Relaxed structures: KAg2PS4

The amount of Mg in KAg2PS4 was varied, by putting it in place of one Ag atom in cells of 32 and 16 atoms. In each cell the atoms and the lattice relaxed.

KAg2PS4 (I-42m), relaxed in PBE (GPAW):
{"group": "I-42m", "cell": {"a": 6.617, "c": 8.581}, "sites": [["Ag", "4d", 0, 0.5, 0.25], ["K", "2b", 0, 0, 0.5], ["P", "2a", 0, 0, 0], ["S", "8i", 0.1826, 0.1826, 0.8625]]}

Mg substituting for Ag in KAg2PS4 (I-42m), 12.5% Mg, relaxed in PBEsol (VASP):
{"group": "I-4", "cell": {"a": 9.238, "c": 16.344}, "sites": [["Ag", "2a", 0, 0, 0], ["Ag", "2b", 0, 0, 0.5], ["Ag", "2c", 0, 0.5, 0.25], ["Ag", "4e", 0, 0, 0.2464], ["Ag", "4f", 0, 0.5, 0.5007], ["K", "8g", 0.2391, 0.2548, 0.3767], ["Mg", "2d", 0, 0.5, 0.75], ["P", "8g", 0.2436, 0.7492, 0.8744], ["S", "8g", 0.0558, 0.7494, 0.9429], ["S", "8g", 0.0618, 0.2544, 0.6994], ["S", "8g", 0.0671, 0.2493, 0.1976], ["S", "8g", 0.0742, 0.7515, 0.4478]]}

Mg substituting for Ag in KAg2PS4 (I-42m), 25% Mg, relaxed in PBEsol (VASP):
{"group": "P-4", "cell": {"a": 6.554, "c": 8.101}, "sites": [["Ag", "1b", 0, 0, 0.5], ["Ag", "1c", 0.5, 0.5, 0], ["Ag", "1d", 0.5, 0.5, 0.5], ["K", "2g", 0, 0.5, 0.7418], ["Mg", "1a", 0, 0, 0], ["P", "2g", 0, 0.5, 0.246], ["S", "4h", 0.1845, 0.6918, 0.0961], ["S", "4h", 0.1868, 0.3147, 0.3895]]}

Mg substituting for Ag in KAg2PS4 (I-42m), 25% Mg, relaxed in PBE (GPAW):
{"group": "P-4", "cell": {"a": 6.638, "c": 8.502}, "sites": [["Ag", "1b", 0, 0, 0.5], ["Ag", "1c", 0.5, 0.5, 0], ["Ag", "1d", 0.5, 0.5, 0.5], ["K", "2g", 0, 0.5, 0.7405], ["Mg", "1a", 0, 0, 0], ["P", "2g", 0, 0.5, 0.2447], ["S", "4h", 0.1826, 0.695, 0.0996], ["S", "4h", 0.1857, 0.3169, 0.3848]]}
